Nb4CN3 (Cmmm)

Nb4CN3 was built from Hf4CN3 (Cmmm; itself made from HfN by substitution) by replacing Hf by Nb.

How was it computed?
Structure relaxed by PBEsol in the program VASP. Relaxed separately: the machine-learned potential PET-OMAD-S.

Computing times, on virtual CPUs of a shared server
Method | k-points | One run
PBEsol (VASP) | 7×7×12 | 4.4 min on 1 CPU
r2SCAN (VASP) | 7×7×12 | 3.2 min on 4 CPUs
PET-OMAD-S | n/a | under 1 s on 1 CPU
One run is the wall time to compute the 8-atom cell from scratch, at fixed geometry with those k-points, plus any analysis of its bands, orbitals and charges, which differs between methods.

The density of states is a broadened average over interpolated bands, and can be 20% or more from the value at the Fermi level itself. The formation energy's elemental references include diamond-cubic C.

Where are the atoms?
The crystal is orthorhombic (Cmmm). Its primitive cell in extended XYZ format, in Å:
8
Lattice="-3.1094 0 -4.3996 -3.1094 0 4.3996 0 3.1159 0" pbc="T T T"
C -3.109 1.558 0
N -1.555 0 -2.2
N -1.555 0 2.2
N 0 1.558 0
Nb -1.621 0 0
Nb -3.109 1.558 2.143
Nb -4.598 0 0
Nb -3.109 1.558 -2.143

What does the calculation predict?
Formation energy (eV/atom): PBEsol gives −1.088, PET-OMAD-S gives −1.094
Volume per atom (Å³): PBEsol gives 10.66, PET-OMAD-S gives 10.71
Bulk modulus (GPa): PET-OMAD-S gives 293
Density of states at E_F (states/eV per atom): PBEsol gives 0.40

It has no band gap in PBEsol, and the states at the Fermi level are mainly Nb d.

What is known of its stability?
At 0 K, PET-OMAD-S finds it unstable, with imaginary vibration in a supercell of 64 atoms (down to 142i cm⁻¹).